Crystal record: SrMg2TeO6 (R-3)

This crystal was modelled from SrCa2TeO6 (R-3) by replacing Ca by Mg.

How was it computed?
Structure relaxed by r2SCAN in our DFT code. Also run on that structure: G0W0@HSE06 (VASP). Relaxed separately: PBEsol (our DFT code).

Computing times, on virtual CPUs of a shared AMD EPYC server
Method | k-points | One run
r2SCAN (our DFT code) | 6×6×6 | 45 s on 1 CPU
PBEsol (our DFT code) | 6×6×6 | 22 s on 1 CPU
DD-r2SCANH (our DFT code) | 3×3×3 | 50 s on 1 CPU
HSE06 (our DFT code) | 3×3×3 | 36 s on 1 CPU
G0W0@HSE06 (VASP) | 3×3×3 | not given
QSGW (VASP) | 2×2×2 | not given
G0W0+BSE (VASP) | 5×5×5 | not given
One run is the wall time to compute the 10-atom cell from scratch, at fixed geometry with those k-points, plus any analysis of its bands, orbitals and charges, which differs between methods. One run of DD-r2SCANH (our DFT code) leaves out the run for its permittivity. Semilocal runs correct the energies, forces and stresses of HSE06 (our DFT code) for a coarse k-mesh, and a single run's time leaves them out. The time of a method with +BSE in its name includes its semilocal bands and screening, but not the run whose gap it borrows.

The G0W0@HSE06 gap is rough, as its basis and k-mesh aren't fully converged. Spin-orbit coupling is left out of the properties listed below, though the crystal holds Te.

Where are the atoms?
The crystal is trigonal (R-3). Its primitive cell in extended XYZ format, in Å:
10
Lattice="2.7817 1.606 4.7342 -2.7817 1.606 4.7342 0 -3.212 4.7342" pbc="T T T"
O -0.901 1.226 8.286
O 0.901 -1.226 5.917
O -0.612 -1.393 8.286
O 0.612 1.393 5.917
O 1.513 0.167 8.286
O -1.513 -0.167 5.917
Mg 0 0 4.178
Mg 0 0 10.024
Sr 0 0 0
Te 0 0 7.101

What does the calculation predict?
Property | Method and value
Band gap (eV) | r2SCAN gives 3.82, G0W0@HSE06 gives 6.27, PBEsol gives 2.96
Formation energy (eV/atom) | r2SCAN gives −2.304, PBEsol gives −2.167
Volume per atom (Å³) | r2SCAN gives 12.69, PBEsol gives 12.71
Mean static permittivity | r2SCAN gives 11.3, PBEsol gives 11.9
Bulk modulus (GPa) | PBEsol gives 126
Harmonic-mean electron mass (m_e) | r2SCAN gives 0.443, PBEsol gives 0.422

In r2SCAN the gap is indirect; the valence edge is mainly O p. QSGW tends to overestimate gaps. The self-consistent QSGW in the program VASP gives a band gap of 6.96 eV. Excitons were added by the Bethe-Salpeter equation (G0W0+BSE, in VASP), on r2SCAN bands moved rigidly to the gap of G0W0@HSE06. In tests, such excitons' binding energies lay 10 to 90% above those of published calculations. The ions are held still. In a polar crystal their screening weakens the real binding, at times severalfold if it is well under 1 eV. The equation's k-mesh and limited bands can put its refractive index 5% off, or 10% near the absorption edge. Too narrow a borrowed gap puts the excitons too low by as much, and an index too high. In G0W0+BSE, the lowest direct exciton's binding energy is 1.56 eV, the lowest bright exciton's energy is 5.62 eV and the mean refractive index at 589 nm is 1.77. The binding energy counts from the smallest direct gap, and that exciton is dark or weak. The cohesive energies that follow leave out zero-point motion and spin-orbit coupling. Auxiliary-field quantum Monte Carlo (AFQMC, in our DFT code with VASP) gives a cohesive energy of 4.71 ± 0.07 eV/atom at the r2SCAN geometry, while PBEsol gives 5.01, r2SCAN gives 4.76, Hartree-Fock gives 2.73 and the RPA on Hartree-Fock's orbitals gives 4.31.

What is known of its stability?
At 0 K, r2SCAN finds no imaginary vibration at the zone centre.